Zr3Ru3Ir3Al2In (Imm2)

Zr3Ru3Ir3Al2In was modelled from TiRuRhAl (F-43m) by replacing Rh by Ir, then replacing Ti by Zr, then replacing 33.3% of the Al by In in an ordered pattern.

The geometry is from r2SCAN (our DFT code, 500 eV cutoff) under symmetry constraints. Single-point runs followed with the hybrid HISS+SOC (our DFT code). Values from the hybrid HSE06 (our DFT code) and PBEsol (our DFT code) follow a separate relaxation.

Computing times, on virtual CPUs of a shared AMD EPYC server
Method | k-points | One run
r2SCAN (our DFT code) | 7×7×7 | 2.3 min on 1 CPU
PBEsol (our DFT code) | 7×7×7 | 96 s on 1 CPU
SCAN (VASP) | 7×7×7 | not given
TASK (VASP) | 7×7×7 | not given
HISS+SOC (our DFT code) | 4×4×4 | 4.4 min on 8 CPUs
HSE06 (our DFT code) | 7×7×7 | 74 s on 12 CPUs
One run is the wall time to compute the 12-atom cell from scratch, at fixed geometry with those k-points, plus any analysis of its bands, orbitals and charges, which differs between methods.

HISS is a doubly range-separated hybrid on PBE, with exact exchange only at middle range. The density of states is a broadened average over interpolated bands, and can be 20% or more from the value at the Fermi level itself.

Band gap (eV): r2SCAN gives 0.02, HSE06 gives 0.44, PBEsol gives 0.00, HISS+SOC gives 0.69
Formation energy (eV/atom): r2SCAN gives −0.867, HSE06 gives −1.024, PBEsol gives −0.752
Volume per atom (Å³): r2SCAN gives 15.96, HSE06 gives 15.78, PBEsol gives 15.70
Density of states within 0.4 eV of E_F (states/eV per atom): PBEsol gives 0.17

At 0 K, r2SCAN finds no imaginary vibration at the zone centre. Its r2SCAN energy of mixing from ZrRuIrAl and ZrRuIrIn in the F-43m structure is +5 meV/atom.

{"space_group": "Imm2 (No. 44)", "abc_angstrom": [4.484, 13.448, 6.353], "angles": [90, 90, 90], "sites": [["In", "2b", 0, 0.5, 0.4999], ["Al", "4d", 0, 0.1677, 0.5001], ["Zr", "2b", 0.5, 0, 0.4992], ["Zr", "4d", 0, 0.1656, 0.0005], ["Ru", "4d", 0, 0.3298, 0.2448], ["Ru", "2a", 0, 0, 0.2608], ["Ir", "4d", 0, 0.3294, 0.7558], ["Ir", "2a", 0, 0, 0.7379]]}